Relaxed structures: Pd2AgSn4

In Pd2AgSn4, one Sn atom in 16 (10-fold site) was replaced by Ga, As or Sb. All runs used one cell of 28 atoms, in which the atoms and the lattice relaxed.

Pd2AgSn4 (R-3m), relaxed in HSE06:
{"group": "R-3m", "cell": {"a": 4.386, "c": 27.78}, "sites": [["Ag", "3a", 0, 0, 0], ["Pd", "6c", 0, 0, 0.0997], ["Sn", "6c", 0, 0, 0.2002], ["Sn", "6c", 0, 0, 0.3885]]}

Ga substituting for Sn (10-fold site) in Pd2AgSn4 (R-3m), 1 in 16, relaxed in r2SCAN:
{"group": "R3m", "cell": {"a": 8.721, "c": 27.755}, "sites": [["Ag", "3a", 0, 0, 0.5006], ["Ag", "9b", 0.001, 0.5005, 0.5001], ["Ga", "3a", 0, 0, 0.3003], ["Pd", "3a", 0, 0, 0.4011], ["Pd", "3a", 0, 0, 0.5991], ["Pd", "9b", 0.1677, 0.3354, 0.7337], ["Pd", "9b", 0.172, 0.344, 0.9333], ["Sn", "3a", 0, 0, 0.1113], ["Sn", "3a", 0, 0, 0.7], ["Sn", "3a", 0, 0, 0.8886], ["Sn", "9b", 0, 0.5, 0.1125], ["Sn", "9b", 0.0036, 0.5018, 0.8883], ["Sn", "9b", 0.1673, 0.3346, 0.633], ["Sn", "9b", 0.1701, 0.3402, 0.032]]}

Ga substituting for Sn (10-fold site) in Pd2AgSn4 (R-3m), 1 in 16, relaxed in PBEsol:
{"group": "R3m", "cell": {"a": 8.655, "c": 27.586}, "sites": [["Ag", "3a", 0, 0, 0.0007], ["Ag", "9b", 0.0012, 0.5006, 0.0001], ["Ga", "3a", 0, 0, 0.8003], ["Pd", "3a", 0, 0, 0.0988], ["Pd", "3a", 0, 0, 0.9017], ["Pd", "9b", 0.1678, 0.3356, 0.2341], ["Pd", "9b", 0.1721, 0.3442, 0.4329], ["Sn", "3a", 0, 0, 0.2], ["Sn", "3a", 0, 0, 0.3873], ["Sn", "3a", 0, 0, 0.6127], ["Sn", "9b", 0.0032, 0.5016, 0.387], ["Sn", "9b", 0.1667, 0.3334, 0.9471], ["Sn", "9b", 0.1674, 0.3348, 0.133], ["Sn", "9b", 0.1702, 0.3404, 0.532]]}

Ga substituting for Sn (10-fold site) in Pd2AgSn4 (R-3m), 1 in 16, relaxed in HSE06:
{"group": "R3m", "cell": {"a": 8.723, "c": 27.722}, "sites": [["Ag", "3a", 0, 0, 0.5006], ["Ag", "9b", 0.0009, 0.5004, 0.5001], ["Ga", "3a", 0, 0, 0.3], ["Pd", "3a", 0, 0, 0.4008], ["Pd", "3a", 0, 0, 0.5995], ["Pd", "9b", 0.1676, 0.3352, 0.7334], ["Pd", "9b", 0.1713, 0.3426, 0.9335], ["Sn", "3a", 0, 0, 0.1104], ["Sn", "3a", 0, 0, 0.7], ["Sn", "3a", 0, 0, 0.8893], ["Sn", "9b", 0.0003, 0.5002, 0.1117], ["Sn", "9b", 0.0035, 0.5018, 0.8892], ["Sn", "9b", 0.1673, 0.3345, 0.6331], ["Sn", "9b", 0.1699, 0.3398, 0.0321]]}

As substituting for Sn (10-fold site) in Pd2AgSn4 (R-3m), 1 in 16, relaxed in r2SCAN:
{"group": "R3m", "cell": {"a": 8.746, "c": 27.755}, "sites": [["Ag", "3a", 0, 0, 0.9993], ["Ag", "9b", 0.1668, 0.3336, 0.3336], ["As", "3a", 0, 0, 0.8005], ["Pd", "3a", 0, 0, 0.099], ["Pd", "3a", 0, 0, 0.8995], ["Pd", "9b", 0.0007, 0.5003, 0.9004], ["Pd", "9b", 0.1709, 0.3419, 0.4338], ["Sn", "3a", 0, 0, 0.2], ["Sn", "3a", 0, 0, 0.3903], ["Sn", "3a", 0, 0, 0.6111], ["Sn", "9b", 0.0002, 0.5001, 0.6125], ["Sn", "9b", 0.001, 0.5005, 0.3872], ["Sn", "9b", 0.1667, 0.3334, 0.1328], ["Sn", "9b", 0.1674, 0.3347, 0.5333]]}

As substituting for Sn (10-fold site) in Pd2AgSn4 (R-3m), 1 in 16, relaxed in PBEsol:
{"group": "R3m", "cell": {"a": 8.683, "c": 27.53}, "sites": [["Ag", "3a", 0, 0, 0.9993], ["Ag", "9b", 0.0004, 0.5002, 0.0003], ["As", "3a", 0, 0, 0.8005], ["Pd", "3a", 0, 0, 0.0987], ["Pd", "3a", 0, 0, 0.8997], ["Pd", "9b", 0.0003, 0.5002, 0.9008], ["Pd", "9b", 0.1717, 0.3433, 0.4335], ["Sn", "3a", 0, 0, 0.2], ["Sn", "3a", 0, 0, 0.3888], ["Sn", "3a", 0, 0, 0.6126], ["Sn", "9b", 0.0001, 0.5001, 0.6137], ["Sn", "9b", 0.0011, 0.5006, 0.386], ["Sn", "9b", 0.1669, 0.3338, 0.1327], ["Sn", "9b", 0.1674, 0.3348, 0.5332]]}

As substituting for Sn (10-fold site) in Pd2AgSn4 (R-3m), 1 in 16, relaxed in HSE06:
{"group": "R3m", "cell": {"a": 8.737, "c": 27.773}, "sites": [["Ag", "3a", 0, 0, 0.0006], ["Ag", "9b", 0.0004, 0.5002, 0.9998], ["As", "3a", 0, 0, 0.1997], ["Pd", "3a", 0, 0, 0.1006], ["Pd", "3a", 0, 0, 0.9007], ["Pd", "9b", 0.0082, 0.5041, 0.8993], ["Pd", "9b", 0.167, 0.3339, 0.4333], ["Sn", "3a", 0, 0, 0.3898], ["Sn", "3a", 0, 0, 0.609], ["Sn", "3a", 0, 0, 0.7999], ["Sn", "9b", 0.0002, 0.5001, 0.2005], ["Sn", "9b", 0.0018, 0.5009, 0.8002], ["Sn", "9b", 0.1668, 0.3335, 0.7216], ["Sn", "9b", 0.1674, 0.3348, 0.9452]]}

Sb substituting for Sn (10-fold site) in Pd2AgSn4 (R-3m), 1 in 16, relaxed in r2SCAN:
{"group": "R3m", "cell": {"a": 8.796, "c": 27.794}, "sites": [["Ag", "3a", 0, 0, 0.9992], ["Ag", "9b", 0.1668, 0.3335, 0.3335], ["Pd", "3a", 0, 0, 0.0993], ["Pd", "3a", 0, 0, 0.8996], ["Pd", "9b", 0.0017, 0.5008, 0.9005], ["Pd", "9b", 0.1667, 0.3335, 0.4332], ["Sb", "3a", 0, 0, 0.7996], ["Sn", "3a", 0, 0, 0.2002], ["Sn", "3a", 0, 0, 0.389], ["Sn", "3a", 0, 0, 0.6122], ["Sn", "9b", 0.0005, 0.5003, 0.7996], ["Sn", "9b", 0.0032, 0.5016, 0.2011], ["Sn", "9b", 0.1667, 0.3334, 0.9455], ["Sn", "9b", 0.1678, 0.3355, 0.7203]]}

Sb substituting for Sn (10-fold site) in Pd2AgSn4 (R-3m), 1 in 16, relaxed in PBEsol:
{"group": "R3m", "cell": {"a": 8.733, "c": 27.58}, "sites": [["Ag", "3a", 0, 0, 0.9991], ["Ag", "9b", 0.0001, 0.5, 0.0002], ["Pd", "3a", 0, 0, 0.0989], ["Pd", "3a", 0, 0, 0.8998], ["Pd", "9b", 0.0016, 0.5008, 0.9009], ["Pd", "9b", 0.167, 0.3339, 0.4328], ["Sb", "3a", 0, 0, 0.7996], ["Sn", "3a", 0, 0, 0.2002], ["Sn", "3a", 0, 0, 0.3876], ["Sn", "3a", 0, 0, 0.6136], ["Sn", "9b", 0.0005, 0.5003, 0.7996], ["Sn", "9b", 0.0032, 0.5016, 0.201], ["Sn", "9b", 0.1667, 0.3334, 0.9468], ["Sn", "9b", 0.1676, 0.3352, 0.719]]}

Sb substituting for Sn (10-fold site) in Pd2AgSn4 (R-3m), 1 in 16, relaxed in HSE06:
{"group": "R3m", "cell": {"a": 8.789, "c": 27.798}, "sites": [["Ag", "3a", 0, 0, 0.5009], ["Ag", "9b", 0.0001, 0.5001, 0.4999], ["Pd", "3a", 0, 0, 0.4004], ["Pd", "3a", 0, 0, 0.6007], ["Pd", "9b", 0.0005, 0.5003, 0.3998], ["Pd", "9b", 0.1675, 0.3349, 0.9331], ["Sb", "3a", 0, 0, 0.7004], ["Sn", "3a", 0, 0, 0.1101], ["Sn", "3a", 0, 0, 0.2997], ["Sn", "3a", 0, 0, 0.8886], ["Sn", "9b", 0.0001, 0.5001, 0.8887], ["Sn", "9b", 0.002, 0.501, 0.1122], ["Sn", "9b", 0.1669, 0.3338, 0.0338], ["Sn", "9b", 0.1682, 0.3364, 0.6322]]}
